Relaxed structures: MoAs2

Hydrostatic pressure was applied to MoAs2. The atoms and the lattice relaxed at each pressure.

MoAs2 (C2/m), relaxed in optPBE-vdW (VASP):
{"group": "C2/m", "cell": {"a": 9.229, "b": 3.36, "c": 7.798, "beta": 119.22}, "sites": [["As", "4i", 0.0965, 0, 0.893], ["As", "4i", 0.1467, 0.5, 0.5334], ["Mo", "4i", 0.1529, 0.5, 0.2009]]}

MoAs2 (C2/m), at 5 GPa, relaxed in r2SCAN (VASP):
{"group": "C2/m", "cell": {"a": 8.99, "b": 3.283, "c": 7.674, "beta": 119.33}, "sites": [["As", "4i", 0.0976, 0, 0.8941], ["As", "4i", 0.1447, 0.5, 0.5308], ["Mo", "4i", 0.1546, 0.5, 0.2022]]}

MoAs2 (C2/m), at 5 GPa, relaxed in PBEsol (VASP):
{"group": "C2/m", "cell": {"a": 8.974, "b": 3.239, "c": 7.616, "beta": 119.15}, "sites": [["As", "4i", 0.0983, 0, 0.8917], ["As", "4i", 0.1452, 0.5, 0.5316], ["Mo", "4i", 0.1536, 0.5, 0.2009]]}

MoAs2 (C2/m), at 5 GPa, relaxed in optPBE-vdW (VASP):
{"group": "C2/m", "cell": {"a": 9.132, "b": 3.311, "c": 7.721, "beta": 119.22}, "sites": [["As", "4i", 0.097, 0, 0.8917], ["As", "4i", 0.1456, 0.5, 0.5325], ["Mo", "4i", 0.1534, 0.5, 0.2009]]}

MoAs2 (C2/m), at 10 GPa, relaxed in r2SCAN (VASP):
{"group": "C2/m", "cell": {"a": 8.922, "b": 3.244, "c": 7.614, "beta": 119.34}, "sites": [["As", "4i", 0.098, 0, 0.8931], ["As", "4i", 0.144, 0.5, 0.5303], ["Mo", "4i", 0.1548, 0.5, 0.2022]]}

MoAs2 (C2/m), at 10 GPa, relaxed in PBEsol (VASP):
{"group": "C2/m", "cell": {"a": 8.91, "b": 3.202, "c": 7.557, "beta": 119.18}, "sites": [["As", "4i", 0.0986, 0, 0.8906], ["As", "4i", 0.1444, 0.5, 0.531], ["Mo", "4i", 0.1538, 0.5, 0.2008]]}

MoAs2 (C2/m), at 10 GPa, relaxed in optPBE-vdW (VASP):
{"group": "C2/m", "cell": {"a": 9.054, "b": 3.268, "c": 7.654, "beta": 119.23}, "sites": [["As", "4i", 0.0974, 0, 0.8906], ["As", "4i", 0.1447, 0.5, 0.5318], ["Mo", "4i", 0.1537, 0.5, 0.2009]]}

MoAs2 (C2/m), at 20 GPa, relaxed in r2SCAN (VASP):
{"group": "C2/m", "cell": {"a": 8.813, "b": 3.179, "c": 7.51, "beta": 119.38}, "sites": [["As", "4i", 0.0986, 0, 0.8914], ["As", "4i", 0.1428, 0.5, 0.5293], ["Mo", "4i", 0.1551, 0.5, 0.2019]]}

MoAs2 (C2/m), at 20 GPa, relaxed in PBEsol (VASP):
{"group": "C2/m", "cell": {"a": 8.807, "b": 3.14, "c": 7.456, "beta": 119.26}, "sites": [["As", "4i", 0.099, 0, 0.8886], ["As", "4i", 0.1432, 0.5, 0.5299], ["Mo", "4i", 0.154, 0.5, 0.2005]]}

MoAs2 (C2/m), at 20 GPa, relaxed in optPBE-vdW (VASP):
{"group": "C2/m", "cell": {"a": 8.931, "b": 3.196, "c": 7.542, "beta": 119.27}, "sites": [["As", "4i", 0.098, 0, 0.8886], ["As", "4i", 0.1434, 0.5, 0.5306], ["Mo", "4i", 0.1541, 0.5, 0.2007]]}
